Relaxed structures: TaRuCoAl

In TaRuCoAl, one Co atom in 8 was replaced by Fe, Ni or Ir. All runs used one cell of 32 atoms, in which the atoms and the lattice relaxed.

TaRuCoAl (F-43m), spin-polarized, relaxed in mBEEF (VASP):
{"group": "F-43m", "cell": {"a": 6.026}, "sites": [["Al", "4b", 0, 0, 0.5], ["Co", "4d", 0.25, 0.25, 0.75], ["Ru", "4c", 0.25, 0.25, 0.25], ["Ta", "4a", 0, 0, 0]]}

TaRuCoAl (F-43m), spin-polarized, relaxed in HSE06 (our DFT code):
{"group": "F-43m", "cell": {"a": 6.073}, "sites": [["Al", "4b", 0, 0, 0.5], ["Co", "4d", 0.25, 0.25, 0.75], ["Ru", "4c", 0.25, 0.25, 0.25], ["Ta", "4a", 0, 0, 0]]}

Fe substituting for Co in TaRuCoAl (F-43m), 1 in 8, spin-polarized, relaxed in PBEsol (our DFT code):
{"group": "F-43m", "cell": {"a": 12.043}, "sites": [["Al", "16e", 0.125, 0.125, 0.375], ["Al", "16e", 0.125, 0.125, 0.875], ["Co", "4c", 0.25, 0.25, 0.25], ["Co", "24f", 0, 0, 0.2498], ["Fe", "4d", 0.25, 0.25, 0.75], ["Ru", "4a", 0, 0, 0], ["Ru", "4b", 0, 0, 0.5], ["Ru", "24g", 0.0002, 0.25, 0.75], ["Ta", "16e", 0.1252, 0.1252, 0.1252], ["Ta", "16e", 0.1256, 0.1256, 0.6256]]}

Ni substituting for Co in TaRuCoAl (F-43m), 1 in 8, spin-polarized, relaxed in PBEsol (our DFT code):
{"group": "F-43m", "cell": {"a": 12.054}, "sites": [["Al", "16e", 0.1252, 0.1252, 0.3748], ["Al", "16e", 0.1253, 0.1253, 0.8747], ["Co", "4c", 0.25, 0.25, 0.25], ["Co", "24f", 0, 0, 0.25], ["Ni", "4d", 0.25, 0.25, 0.75], ["Ru", "4a", 0, 0, 0], ["Ru", "4b", 0, 0, 0.5], ["Ru", "24g", 0.0005, 0.25, 0.25], ["Ta", "16e", 0.1248, 0.1248, 0.6248], ["Ta", "16e", 0.1251, 0.1251, 0.1251]]}

Ni substituting for Co in TaRuCoAl (F-43m), 1 in 8, spin-polarized, relaxed in r2SCAN (our DFT code) (doubtful):
{"group": "F-43m", "cell": {"a": 12.129}, "sites": [["Al", "16e", 0.1245, 0.1245, 0.8755], ["Al", "16e", 0.1252, 0.1252, 0.3748], ["Co", "4c", 0.25, 0.25, 0.25], ["Co", "24f", 0, 0, 0.2501], ["Ni", "4d", 0.25, 0.25, 0.75], ["Ru", "4a", 0, 0, 0], ["Ru", "4b", 0, 0, 0.5], ["Ru", "24g", 0.0006, 0.25, 0.75], ["Ta", "16e", 0.1242, 0.1242, 0.6242], ["Ta", "16e", 0.1248, 0.1248, 0.1248]]}

Ni substituting for Co in TaRuCoAl (F-43m), 1 in 8, spin-polarized, relaxed in HSE06 (our DFT code) (doubtful):
{"group": "F-43m", "cell": {"a": 12.147}, "sites": [["Al", "16e", 0.1244, 0.1244, 0.8756], ["Al", "16e", 0.1251, 0.1251, 0.3749], ["Co", "4c", 0.25, 0.25, 0.25], ["Co", "24f", 0, 0, 0.2499], ["Ni", "4d", 0.25, 0.25, 0.75], ["Ru", "4a", 0, 0, 0], ["Ru", "4b", 0, 0, 0.5], ["Ru", "24g", 0.0009, 0.25, 0.75], ["Ta", "16e", 0.1242, 0.1242, 0.6242], ["Ta", "16e", 0.1248, 0.1248, 0.1248]]}

Ir substituting for Co in TaRuCoAl (F-43m), 1 in 8, spin-polarized, relaxed in PBEsol (our DFT code):
{"group": "F-43m", "cell": {"a": 12.09}, "sites": [["Al", "16e", 0.1229, 0.1229, 0.8771], ["Al", "16e", 0.1261, 0.1261, 0.3739], ["Co", "4c", 0.25, 0.25, 0.25], ["Co", "24f", 0, 0, 0.2504], ["Ir", "4d", 0.25, 0.25, 0.75], ["Ru", "4a", 0, 0, 0], ["Ru", "4b", 0, 0, 0.5], ["Ru", "24g", 0.0007, 0.25, 0.75], ["Ta", "16e", 0.1228, 0.1228, 0.6228], ["Ta", "16e", 0.1254, 0.1254, 0.1254]]}

Ir substituting for Co in TaRuCoAl (F-43m), 1 in 8, spin-polarized, relaxed in r2SCAN (our DFT code):
{"group": "F-43m", "cell": {"a": 12.157}, "sites": [["Al", "16e", 0.1231, 0.1231, 0.8769], ["Al", "16e", 0.1261, 0.1261, 0.3739], ["Co", "4c", 0.25, 0.25, 0.25], ["Co", "24f", 0, 0, 0.2502], ["Ir", "4d", 0.25, 0.25, 0.75], ["Ru", "4a", 0, 0, 0], ["Ru", "4b", 0, 0, 0.5], ["Ru", "24g", 0.0007, 0.25, 0.75], ["Ta", "16e", 0.1229, 0.1229, 0.6229], ["Ta", "16e", 0.1255, 0.1255, 0.1255]]}

Ir substituting for Co in TaRuCoAl (F-43m), 1 in 8, spin-polarized, relaxed in mBEEF (VASP):
{"group": "F-43m", "cell": {"a": 12.084}, "sites": [["Al", "16e", 0.1233, 0.1233, 0.8767], ["Al", "16e", 0.1259, 0.1259, 0.3741], ["Co", "4c", 0.25, 0.25, 0.25], ["Co", "24f", 0, 0, 0.2502], ["Ir", "4d", 0.25, 0.25, 0.75], ["Ru", "4a", 0, 0, 0], ["Ru", "4b", 0, 0, 0.5], ["Ru", "24g", 0.0008, 0.25, 0.75], ["Ta", "16e", 0.1231, 0.1231, 0.6231], ["Ta", "16e", 0.1254, 0.1254, 0.1254]]}

Ir substituting for Co in TaRuCoAl (F-43m), 1 in 8, spin-polarized, relaxed in HSE06 (our DFT code):
{"group": "F-43m", "cell": {"a": 12.17}, "sites": [["Al", "16e", 0.1232, 0.1232, 0.8768], ["Al", "16e", 0.1261, 0.1261, 0.3739], ["Co", "4c", 0.25, 0.25, 0.25], ["Co", "24f", 0, 0, 0.25], ["Ir", "4d", 0.25, 0.25, 0.75], ["Ru", "4a", 0, 0, 0], ["Ru", "4b", 0, 0, 0.5], ["Ru", "24g", 0.001, 0.25, 0.75], ["Ta", "16e", 0.1231, 0.1231, 0.6231], ["Ta", "16e", 0.1256, 0.1256, 0.1256]]}
